Relaxed structures: LuS2

In LuS2, every Lu atom was replaced by Sc or La. Each began in the structure of LuS2, and the atoms and the lattice relaxed within its symmetry.

LaS2 (C2/m), relaxed in r2SCAN:
{"group": "C2/m", "cell": {"a": 8.139, "b": 5.084, "c": 7.653, "beta": 98.51}, "sites": [["La", "4i", 0.2014, 0, 0.2327], ["S", "4i", 0.0888, 0.5, 0.412], ["S", "4i", 0.1547, 0, 0.8505]]}

LaS2 (C2/m), relaxed in PBEsol:
{"group": "C2/m", "cell": {"a": 7.929, "b": 5.076, "c": 7.489, "beta": 98.34}, "sites": [["La", "4i", 0.2034, 0, 0.2347], ["S", "4i", 0.089, 0.5, 0.4056], ["S", "4i", 0.1576, 0, 0.8494]]}

ScS2 (C2/m), held on the lattice of LuS2, relaxed in r2SCAN:
{"group": "C2/m", "cell": {"a": 8.732, "b": 4.144, "c": 7.196, "beta": 95.38}, "sites": [["S", "4i", 0.11, 0.5, 0.4557], ["S", "4i", 0.137, 0, 0.8537], ["Sc", "4i", 0.181, 0, 0.2193]]}

ScS2 (C2/m), held on the lattice of LuS2, relaxed in PBEsol:
{"group": "C2/m", "cell": {"a": 8.658, "b": 4.111, "c": 7.074, "beta": 95.46}, "sites": [["S", "4i", 0.1115, 0.5, 0.4551], ["S", "4i", 0.1359, 0, 0.8504], ["Sc", "4i", 0.1802, 0, 0.2192]]}
